Computed properties of KMgBiI6 (P312)

The starting structure is a calculated one from the Alexandria database (agm005091620).

How was it computed?
The geometry is from HSE06 (VASP, 450 eV cutoff) under symmetry constraints. Values from r2SCAN (VASP) and the machine-learned potential PET-OMAD-S follow a separate relaxation.

Computing times, on virtual CPUs of a shared Intel Xeon server
Method | k-points | One run
HSE06 (VASP) | 2×2×2 | 4.7 min on 2 CPUs
r2SCAN (VASP) | 4×4×3 | 3.9 min on 1 CPU
r2SCAN+rVV10 (VASP) | 4×4×3 | 3.7 min on 2 CPUs
TASK (VASP) | 4×4×3 | 17 min on 1 CPU
r2SCANh (VASP) | 2×2×2 | 98 s on 6 CPUs
PET-OMAD-S | n/a | under 1 s on 1 CPU
One run is the wall time to compute the 9-atom cell from scratch, at fixed geometry with those k-points, plus any analysis of its bands, orbitals and charges, which differs between methods. Semilocal runs correct the energies, forces and stresses of HSE06 (VASP) for a coarse k-mesh, and a single run's time leaves them out.

Spin-orbit coupling is left out of the properties listed below, though the crystal holds Bi and I. The formation energy's elemental references include the I2 molecule. The HSE06 k-mesh is coarse, which can put its gap about 0.05 eV off.

Where are the atoms?
The crystal is trigonal (P312). Its primitive cell in JSON:
{"lattice_angstrom": [[-3.8719, -6.7063, 0.0], [7.7438, 0.0, 0.0], [0.0, 0.0, 7.8467]], "species": ["Mg", "K", "I", "I", "I", "I", "I", "I", "Bi"], "fractional": [[0.6667, 0.3333, 0.5], [0.0, 0.0, 0.0], [0.3743, 0.0153, 0.2802], [0.9847, 0.359, 0.2802], [0.641, 0.6257, 0.2802], [0.9847, 0.6257, 0.7198], [0.641, 0.0153, 0.7198], [0.3743, 0.359, 0.7198], [0.3333, 0.6667, 0.5]]}

What does the calculation predict?
Property | Method and value
Band gap (eV) | HSE06 gives 3.60, r2SCAN gives 3.12
Formation energy (eV/atom) | HSE06 gives −1.060, r2SCAN gives −1.168, PET-OMAD-S gives −1.031
Volume per atom (Å³) | HSE06 gives 45.28, r2SCAN gives 44.35, PET-OMAD-S gives 42.67
Bulk modulus (GPa) | PET-OMAD-S gives 11

In HSE06 the gap is nearly direct.

What is known of its stability?
At 0 K, PBEsol in the program VASP finds a vibration that is very soft or unstable.